Relaxed structures: TaSe2

Biaxial strain was applied to TaSe2 in the (10-10) plane. Positive strain is tensile. The atoms and the rest of the lattice relaxed, so that the only stress is the imposed one.

TaSe2 (P63/mmc), -2.4% biaxial strain in the (10-10) plane, relaxed in r2SCAN+D3(BJ) (VASP):
{"group": "Cmcm", "cell": {"a": 3.386, "b": 6.06, "c": 24.612}, "sites": [["Se", "8f", 0, 0.3302, 0.5668], ["Se", "8f", 0, 0.3428, 0.1828], ["Ta", "4a", 0, 0, 0], ["Ta", "4c", 0, 0.0114, 0.25]]}

TaSe2 (P63/mmc), -2.4% biaxial strain in the (10-10) plane, relaxed in rev-vdW-DF2 (VASP):
{"group": "Cmcm", "cell": {"a": 3.373, "b": 6.042, "c": 24.553}, "sites": [["Se", "8f", 0, 0.33, 0.5684], ["Se", "8f", 0, 0.3428, 0.1816], ["Ta", "4a", 0, 0, 0], ["Ta", "4c", 0, 0.0117, 0.25]]}

TaSe2 (P63/mmc), -1.2% biaxial strain in the (10-10) plane, relaxed in r2SCAN+D3(BJ) (VASP):
{"group": "Cmcm", "cell": {"a": 3.428, "b": 6.034, "c": 24.914}, "sites": [["Se", "8f", 0, 0.3318, 0.5659], ["Se", "8f", 0, 0.3382, 0.1837], ["Ta", "4a", 0, 0, 0], ["Ta", "4c", 0, 0.0058, 0.25]]}

TaSe2 (P63/mmc), -1.2% biaxial strain in the (10-10) plane, relaxed in rev-vdW-DF2 (VASP):
{"group": "Cmcm", "cell": {"a": 3.415, "b": 6.012, "c": 24.855}, "sites": [["Se", "8f", 0, 0.3317, 0.5675], ["Se", "8f", 0, 0.3374, 0.1825], ["Ta", "4a", 0, 0, 0], ["Ta", "4c", 0, 0.0051, 0.25]]}

TaSe2 (P63/mmc), +1.2% biaxial strain in the (10-10) plane, relaxed in r2SCAN+D3(BJ) (VASP):
{"group": "Cmcm", "cell": {"a": 3.511, "b": 5.985, "c": 25.519}, "sites": [["Se", "8f", 0, 0.3311, 0.1854], ["Se", "8f", 0, 0.3348, 0.5641], ["Ta", "4a", 0, 0, 0], ["Ta", "4c", 0, 0.0032, 0.75]]}

TaSe2 (P63/mmc), +1.2% biaxial strain in the (10-10) plane, relaxed in rev-vdW-DF2 (VASP):
{"group": "Cmcm", "cell": {"a": 3.498, "b": 5.964, "c": 25.458}, "sites": [["Se", "8f", 0, 0.3271, 0.1842], ["Se", "8f", 0, 0.3349, 0.5656], ["Ta", "4a", 0, 0, 0], ["Ta", "4c", 0, 0.0073, 0.75]]}

TaSe2 (P63/mmc), +2.4% biaxial strain in the (10-10) plane, relaxed in r2SCAN+D3(BJ) (VASP):
{"group": "Cmcm", "cell": {"a": 3.553, "b": 5.961, "c": 25.822}, "sites": [["Se", "8f", 0, 0.3233, 0.1862], ["Se", "8f", 0, 0.3365, 0.5632], ["Ta", "4a", 0, 0, 0], ["Ta", "4c", 0, 0.0119, 0.75]]}

TaSe2 (P63/mmc), +2.4% biaxial strain in the (10-10) plane, relaxed in rev-vdW-DF2 (VASP):
{"group": "Cmcm", "cell": {"a": 3.539, "b": 5.941, "c": 25.76}, "sites": [["Se", "8f", 0, 0.3225, 0.1851], ["Se", "8f", 0, 0.3366, 0.5646], ["Ta", "4a", 0, 0, 0], ["Ta", "4c", 0, 0.013, 0.75]]}

TaSe2 (P63/mmc), +2.4% biaxial strain in the (10-10) plane, other dimensions held, relaxed in r2SCAN+D3(BJ) (VASP):
{"group": "Cmcm", "cell": {"a": 3.553, "b": 6.009, "c": 25.822}, "sites": [["Se", "8f", 0, 0.3288, 0.1864], ["Se", "8f", 0, 0.3357, 0.563], ["Ta", "4a", 0, 0, 0], ["Ta", "4c", 0, 0.0059, 0.75]]}

TaSe2 (P63/mmc), +2.4% biaxial strain in the (10-10) plane, other dimensions held, relaxed in rev-vdW-DF2 (VASP):
{"group": "Cmcm", "cell": {"a": 3.539, "b": 5.987, "c": 25.76}, "sites": [["Se", "8f", 0, 0.3269, 0.1853], ["Se", "8f", 0, 0.3357, 0.5644], ["Ta", "4a", 0, 0, 0], ["Ta", "4c", 0, 0.008, 0.75]]}
